Triclinic Co4Pt6Ni2CuAu3 from first principles

This crystal was built from Co2Pt3NiCu2 (C2/m; itself made from PtCu by substitution) by replacing 75% of the Cu by Au in an ordered pattern.

We optimised the atoms and lattice with plane-wave PBEsol. We then ran the hybrid HSE06 on the result. For comparison we relaxed it with the machine-learned potential MACE-MPA-0.

Computing times, on virtual CPUs of a shared AMD EPYC server
Method | k-points | One run
PBEsol | 8×7×4 | 3.3 min on 8 CPUs
r2SCAN | 8×7×4 | 6.2 min on 6 CPUs
HSE06 | 8×7×4 | 14 min on 16 CPUs
MACE-MPA-0 | n/a | under 1 s on 1 CPU
One run is the wall time to compute the 16-atom cell from scratch, at fixed geometry with those k-points, plus any analysis of its bands, orbitals and charges, which differs between methods.

HSE06 tends to make a metal's bands too wide and its moments too large, so a GGA is often nearer to measurement. Bulk Co4Pt6Ni2CuAu3 was computed with parallel spins. At its relaxed geometry under PBEsol, one antiparallel start ends about 175 meV per magnetic atom higher, and no other order was tried.

The crystal is triclinic (P1). Its primitive cell in fractional coordinates:
a, b, c = 4.608, 5.433, 9.603 Å; α, β, γ = 98.07°, 77.09°, 72.78°
Co 0.617 0.0666 0.8975
Co 0.6148 0.5743 0.9001
Co 0.3814 0.9364 0.1062
Co 0.3819 0.4248 0.1041
Ni 0.9998 0.7558 0.0031
Ni 0.9981 0.2444 0.0017
Au 0.8716 0.1932 0.6389
Au 0.8793 0.6879 0.6353
Au 0.1294 0.8082 0.3566
Cu 0.1254 0.3091 0.3596
Pt 0.2497 0.3825 0.7788
Pt 0.2549 0.8792 0.7742
Pt 0.4942 0.0046 0.4963
Pt 0.5093 0.4948 0.4918
Pt 0.7361 0.1252 0.231
Pt 0.757 0.6131 0.2249

Method | Formation energy (eV/atom) | Spin moment per atom (μB) | Volume per atom (Å³) | Bulk modulus (GPa)
PBEsol | 0.023 | 0.63 | 13.64 | n/a
HSE06 | n/a | 0.71 | n/a | n/a
MACE-MPA-0 | 0.005 | n/a | 14.32 | 205

It has no band gap in PBEsol, and the states at the Fermi level are mainly Co d and Pt d. It has none in HSE06 either.

At 0 K, MACE-MPA-0 finds no imaginary vibration in a supercell of 64 atoms. In PBEsol it is unstable against its elements.